Relaxed structures: NbWMo

Films of NbWMo with (010) faces were cut to different thicknesses. Each has the bulk's composition, and bare surfaces. Indices refer to the conventional cell of the ordered crystal (Fmm2). The in-plane lattice was held at the bulk's, and all atoms relaxed.

NbWMo (Fmm2), relaxed in r2SCAN (VASP):
{"group": "Fmm2", "cell": {"a": 3.195, "b": 4.541, "c": 13.582}, "sites": [["Mo", "4a", 0, 0, 0.6639], ["Nb", "4a", 0, 0, 0.333], ["W", "4a", 0, 0, 0.0031]]}

The (010) surface of NbWMo (Fmm2), 4.5 Å film, relaxed in r2SCAN (VASP):
6
Lattice="6.9763 0.0024 0 -0.7329 3.1103 0 0 0 15.255" pbc="T T F"
Nb 2.21 0.521 6.445
W -0.342 1.561 6.644
Mo 4.009 2.586 6.642
W 0.025 0.006 8.611
Mo 4.375 1.031 8.613
Nb 1.844 2.076 8.81

The (010) surface of NbWMo (Fmm2), 6.8 Å film, relaxed in r2SCAN (VASP):
9
Lattice="6.9763 0.0024 0 -0.7329 3.1103 0 0 0 17.51" pbc="T T F"
Nb 2.194 0.517 6.422
W 6.562 1.546 6.586
Mo 4.094 2.606 6.575
Mo 4.41 1.039 8.755
Nb 1.849 2.077 8.755
W 6.232 3.11 8.755
W 6.562 1.546 10.924
Mo 4.094 2.606 10.935
Nb 2.194 0.517 11.088

The (010) surface of NbWMo (Fmm2), 9.0 Å film, relaxed in r2SCAN (VASP):
12
Lattice="6.9763 0.0024 0 -0.7329 3.1103 0 0 0 19.765" pbc="T T F"
Nb 2.191 0.516 6.446
W 6.562 1.546 6.589
Mo 4.093 2.606 6.579
Mo 4.428 1.044 8.74
Nb 1.846 2.076 8.732
W 6.219 3.107 8.745
Nb 2.212 0.521 11.033
W 6.585 1.552 11.02
Mo 4.062 2.599 11.025
Mo 4.459 1.051 13.186
W 6.196 3.102 13.176
Nb 1.825 2.072 13.319

The (010) surface of NbWMo (Fmm2), 11.3 Å film, relaxed in r2SCAN (VASP):
15
Lattice="6.9763 0.0024 0 -0.7329 3.1103 0 0 0 22.02" pbc="T T F"
Nb 2.19 0.516 6.437
W 6.558 1.545 6.584
Mo 4.096 2.607 6.57
Mo 4.429 1.044 8.732
Nb 1.846 2.076 8.726
W 6.218 3.107 8.742
Nb 2.213 0.521 11.01
W 6.569 1.548 11.01
Mo 4.08 2.603 11.01
Mo 4.429 1.044 13.288
Nb 1.846 2.076 13.294
W 6.218 3.107 13.278
W 6.558 1.545 15.436
Mo 4.096 2.607 15.45
Nb 2.19 0.516 15.583
